Relaxed structures: MoSiAs

In MoSiAs, one Si atom in 8 was replaced by Al, Ge or Sb. All runs used one cell of 24 atoms, in which the atoms and the lattice relaxed.

MoSiAs (P4/nmm), relaxed in r2SCAN (VASP):
{"group": "P4/nmm", "origin": 2, "cell": {"a": 3.455, "c": 7.738}, "sites": [["As", "2c", 0.25, 0.25, 0.6145], ["Mo", "2c", 0.25, 0.25, 0.244], ["Si", "2a", 0.25, 0.75, 0]]}

Al substituting for Si in MoSiAs (P4/nmm), 1 in 8, relaxed in r2SCAN (VASP):
{"group": "I-4m2", "cell": {"a": 6.942, "c": 15.394}, "sites": [["Al", "2a", 0, 0, 0], ["As", "8i", 0, 0.2478, 0.8112], ["As", "8i", 0, 0.2478, 0.3043], ["Mo", "8i", 0, 0.2432, 0.6233], ["Mo", "8i", 0, 0.2658, 0.1242], ["Si", "2b", 0, 0, 0.5], ["Si", "4f", 0, 0.5, 0.5027], ["Si", "8g", 0.2479, 0.2479, 0.5]]}

Al substituting for Si in MoSiAs (P4/nmm), 1 in 8, relaxed in PBE (VASP):
{"group": "I-4m2", "cell": {"a": 6.965, "c": 15.49}, "sites": [["Al", "2a", 0, 0, 0], ["As", "8i", 0, 0.2478, 0.3039], ["As", "8i", 0, 0.2478, 0.8108], ["Mo", "8i", 0, 0.2429, 0.6231], ["Mo", "8i", 0, 0.2662, 0.1241], ["Si", "2b", 0, 0, 0.5], ["Si", "4f", 0, 0.5, 0.5029], ["Si", "8g", 0.248, 0.248, 0.5]]}

Ge substituting for Si in MoSiAs (P4/nmm), 1 in 8, relaxed in r2SCAN (VASP):
{"group": "I-4m2", "cell": {"a": 6.944, "c": 15.423}, "sites": [["As", "8i", 0, 0.2473, 0.8102], ["As", "8i", 0, 0.2489, 0.3043], ["Ge", "2a", 0, 0, 0], ["Mo", "8i", 0, 0.2437, 0.6231], ["Mo", "8i", 0, 0.2682, 0.1225], ["Si", "2b", 0, 0, 0.5], ["Si", "4f", 0, 0.5, 0.5039], ["Si", "8g", 0.2463, 0.2463, 0.5]]}

Ge substituting for Si in MoSiAs (P4/nmm), 1 in 8, relaxed in PBE (VASP):
{"group": "I-4m2", "cell": {"a": 6.97, "c": 15.515}, "sites": [["As", "8i", 0, 0.2477, 0.8099], ["As", "8i", 0, 0.2488, 0.3039], ["Ge", "2a", 0, 0, 0], ["Mo", "8i", 0, 0.2432, 0.6229], ["Mo", "8i", 0, 0.2682, 0.1223], ["Si", "2b", 0, 0, 0.5], ["Si", "4f", 0, 0.5, 0.5041], ["Si", "8g", 0.2461, 0.2461, 0.5]]}

Sb substituting for Si in MoSiAs (P4/nmm), 1 in 8, relaxed in r2SCAN (VASP):
{"group": "I-4m2", "cell": {"a": 7.059, "c": 15.306}, "sites": [["As", "8i", 0, 0.2474, 0.811], ["As", "8i", 0, 0.2492, 0.3026], ["Mo", "8i", 0, 0.2333, 0.6249], ["Mo", "8i", 0, 0.2789, 0.1221], ["Sb", "2a", 0, 0, 0], ["Si", "2b", 0, 0, 0.5], ["Si", "4f", 0, 0.5, 0.5092], ["Si", "8g", 0.2372, 0.2372, 0.5]]}

Sb substituting for Si in MoSiAs (P4/nmm), 1 in 8, relaxed in PBE (VASP):
{"group": "I-4m2", "cell": {"a": 7.084, "c": 15.4}, "sites": [["As", "8i", 0, 0.2475, 0.8106], ["As", "8i", 0, 0.2489, 0.3023], ["Mo", "8i", 0, 0.2337, 0.6247], ["Mo", "8i", 0, 0.279, 0.1219], ["Sb", "2a", 0, 0, 0], ["Si", "2b", 0, 0, 0.5], ["Si", "4f", 0, 0.5, 0.5092], ["Si", "8g", 0.2371, 0.2371, 0.5]]}
